Computed properties of TaMnPd2 (I4/mmm)

TaMnPd2 was modelled from TaMnPt2 (I4/mmm) by replacing Pt by Pd.

We optimised the atoms and lattice with plane-wave PBEsol in VASP, keeping the symmetry. We then ran r2SCAN (Quantum ESPRESSO) on the result. For comparison we relaxed it with the machine-learned potential PET-OMat-S.

Computing times, on virtual CPUs of a shared AMD EPYC server
Method | k-points | One run
PBEsol (VASP) | 14×14×14 | not given
r2SCAN (Quantum ESPRESSO) | 14×14×14 | 14 min on 16 CPUs
PET-OMat-S | n/a | under 1 s on 1 CPU
PBEsol+DMFT (w2dynamics) | 16×16×16 | not given
One run is the wall time to compute the 4-atom cell from scratch, at fixed geometry with those k-points, plus any analysis of its bands, orbitals and charges, which differs between methods. DMFT's k-points and times are for primitive cells, which can have fewer atoms, and one run covers its bands and all the iterations of its loop.

The formation energy's elemental references include antiferromagnetic fcc Mn. The anisotropy is the energy with the spins across an axis, as a mean over such directions, less that with them along it. Here that axis is the crystal's main axis of symmetry. It is the spin-orbit part alone, with no dipolar or shape energy, for a perfectly ordered crystal at 0 K, from the magnetic force theorem on a finer k-mesh than the one listed (in the first method, 23×23×23). In tests on 17 metals, PBEsol gave the measured sign for 16, but came within a factor of two for only 10. Bulk TaMnPd2 was computed with parallel spins. At its relaxed geometry under PBEsol, the lower of two antiparallel starts ends about 20 meV per magnetic atom lower, so the moment, gap and stability given are not the ground state's.

The crystal is tetragonal (I4/mmm). Its primitive cell in extended XYZ format, in Å:
4
Lattice="-1.9109 1.9109 3.9652 1.9109 -1.9109 3.9652 1.9109 1.9109 -3.9652" pbc="T T T"
Mn 0 0 3.965
Ta 0 0 0
Pd 0 1.911 1.983
Pd 1.911 0 1.983

Property | PBEsol | PET-OMat-S | r2SCAN
Formation energy (eV/atom) | −0.288 | −0.285 | n/a
Spin moment per atom (μB) | 0.66 | n/a | 0.79
Volume per atom (Å³) | 14.48 | 15.10 | n/a
Magnetocrystalline anisotropy (positive for an easy axis), in meV/atom | −0.966 | n/a | n/a

It has no band gap in PBEsol, and the states at the Fermi level are mainly Mn d, Pd d and Ta d. Dynamical mean-field theory (PBEsol+DMFT in w2dynamics; U = 6 eV and J = 0.76 eV on Mn d; U = 5.1 eV and J = 0.7 eV on Pd d) describes the paramagnet at 600 K. Such results depend on U and J. The paramagnet is a bad metal, in which d electrons of Mn scatter too strongly to form quasiparticles, so it has no mass enhancement. It has unscreened d moments of up to 2.8 μB.

At 0 K, PET-OMat-S finds no imaginary vibration in a supercell of 32 atoms.